Relaxed structures: Ti2Bi

Biaxial strain was applied to Ti2Bi in the (100) plane. Positive strain is tensile. The atoms and the rest of the lattice relaxed, so that the only stress is the imposed one.

Ti2Bi (I4/mmm), relaxed in HSE06 (our DFT code):
{"group": "I4/mmm", "cell": {"a": 4.102, "c": 14.27}, "sites": [["Bi", "4e", 0, 0, 0.3531], ["Ti", "4c", 0, 0.5, 0], ["Ti", "4e", 0, 0, 0.1518]]}

Ti2Bi (I4/mmm), relaxed in HISS (our DFT code):
{"group": "I4/mmm", "cell": {"a": 4.011, "c": 14.586}, "sites": [["Bi", "4e", 0, 0, 0.3571], ["Ti", "4c", 0, 0.5, 0], ["Ti", "4e", 0, 0, 0.165]]}

Ti2Bi (I4/mmm), relaxed in LDA (CP2K):
{"group": "I4/mmm", "cell": {"a": 3.95, "c": 14.635}, "sites": [["Bi", "4e", 0, 0, 0.3568], ["Ti", "4c", 0, 0.5, 0], ["Ti", "4e", 0, 0, 0.1649]]}

Ti2Bi (I4/mmm), +1% biaxial strain in the (100) plane, relaxed in r2SCAN (our DFT code):
{"group": "Immm", "cell": {"a": 4.088, "b": 4.189, "c": 14.41}, "sites": [["Bi", "4j", 0, 0.5, 0.1471], ["Ti", "2a", 0, 0, 0], ["Ti", "2c", 0, 0, 0.5], ["Ti", "4j", 0, 0.5, 0.3507]]}

Ti2Bi (I4/mmm), +1% biaxial strain in the (100) plane, relaxed in PBEsol (our DFT code):
{"group": "Immm", "cell": {"a": 3.999, "b": 4.108, "c": 14.469}, "sites": [["Bi", "4j", 0, 0.5, 0.1461], ["Ti", "2a", 0, 0, 0], ["Ti", "2c", 0, 0, 0.5], ["Ti", "4j", 0, 0.5, 0.3448]]}

Ti2Bi (I4/mmm), +2% biaxial strain in the (100) plane, relaxed in r2SCAN (our DFT code):
{"group": "Immm", "cell": {"a": 4.032, "b": 4.23, "c": 14.553}, "sites": [["Bi", "4i", 0, 0, 0.3533], ["Ti", "2b", 0, 0.5, 0.5], ["Ti", "2d", 0, 0.5, 0], ["Ti", "4i", 0, 0, 0.1507]]}

Ti2Bi (I4/mmm), +2% biaxial strain in the (100) plane, relaxed in PBEsol (our DFT code):
{"group": "Immm", "cell": {"a": 3.928, "b": 4.149, "c": 14.612}, "sites": [["Bi", "4j", 0, 0.5, 0.1453], ["Ti", "2a", 0, 0, 0], ["Ti", "2c", 0, 0, 0.5], ["Ti", "4j", 0, 0.5, 0.3421]]}

Ti2Bi (I4/mmm), +2% biaxial strain in the (100) plane, relaxed in HISS (our DFT code):
{"group": "Immm", "cell": {"a": 3.902, "b": 4.09, "c": 14.885}, "sites": [["Bi", "4i", 0, 0, 0.3584], ["Ti", "2b", 0, 0.5, 0.5], ["Ti", "2d", 0, 0.5, 0], ["Ti", "4i", 0, 0, 0.1691]]}

Ti2Bi (I4/mmm), +3% biaxial strain in the (100) plane, relaxed in r2SCAN (our DFT code):
{"group": "Immm", "cell": {"a": 3.97, "b": 4.272, "c": 14.696}, "sites": [["Bi", "4i", 0, 0, 0.3537], ["Ti", "2b", 0, 0.5, 0.5], ["Ti", "2d", 0, 0.5, 0], ["Ti", "4i", 0, 0, 0.1526]]}

Ti2Bi (I4/mmm), +3% biaxial strain in the (100) plane, relaxed in PBEsol (our DFT code):
{"group": "Immm", "cell": {"a": 3.865, "b": 4.189, "c": 14.755}, "sites": [["Bi", "4i", 0, 0, 0.3554], ["Ti", "2b", 0, 0.5, 0.5], ["Ti", "2d", 0, 0.5, 0], ["Ti", "4i", 0, 0, 0.1601]]}

Ti2Bi (I4/mmm), +3% biaxial strain in the (100) plane, relaxed in HSE06 (our DFT code):
{"group": "Immm", "cell": {"a": 3.926, "b": 4.225, "c": 14.696}, "sites": [["Bi", "4i", 0, 0, 0.3551], ["Ti", "2b", 0, 0.5, 0.5], ["Ti", "2d", 0, 0.5, 0], ["Ti", "4i", 0, 0, 0.1583]]}

Ti2Bi (I4/mmm), +3% biaxial strain in the (100) plane, relaxed in HISS (our DFT code):
{"group": "Immm", "cell": {"a": 3.844, "b": 4.13, "c": 15.031}, "sites": [["Bi", "4i", 0, 0, 0.3593], ["Ti", "2b", 0, 0.5, 0.5], ["Ti", "2d", 0, 0.5, 0], ["Ti", "4i", 0, 0, 0.1718]]}

Ti2Bi (I4/mmm), +3% biaxial strain in the (100) plane, relaxed in LDA (CP2K):
{"group": "Immm", "cell": {"a": 3.784, "b": 4.07, "c": 15.071}, "sites": [["Bi", "4j", 0, 0.5, 0.1411], ["Ti", "2a", 0, 0, 0], ["Ti", "2c", 0, 0, 0.5], ["Ti", "4j", 0, 0.5, 0.3294]]}

Ti2Bi (I4/mmm), +3% biaxial strain in the (100) plane, other dimensions held, relaxed in r2SCAN (our DFT code):
{"group": "Immm", "cell": {"a": 4.147, "b": 4.272, "c": 14.696}, "sites": [["Bi", "4j", 0, 0.5, 0.1466], ["Ti", "2a", 0, 0, 0], ["Ti", "2c", 0, 0, 0.5], ["Ti", "4j", 0, 0.5, 0.3567]]}

Ti2Bi (I4/mmm), +3% biaxial strain in the (100) plane, other dimensions held, relaxed in PBEsol (our DFT code):
{"group": "Immm", "cell": {"a": 4.067, "b": 4.189, "c": 14.755}, "sites": [["Bi", "4i", 0, 0, 0.3541], ["Ti", "2b", 0, 0.5, 0.5], ["Ti", "2d", 0, 0.5, 0], ["Ti", "4i", 0, 0, 0.151]]}

Ti2Bi (I4/mmm), +3% biaxial strain in the (100) plane, other dimensions held, relaxed in HISS (our DFT code):
{"group": "Immm", "cell": {"a": 4.01, "b": 4.13, "c": 15.031}, "sites": [["Bi", "4i", 0, 0, 0.3575], ["Ti", "2b", 0, 0.5, 0.5], ["Ti", "2d", 0, 0.5, 0], ["Ti", "4i", 0, 0, 0.1652]]}
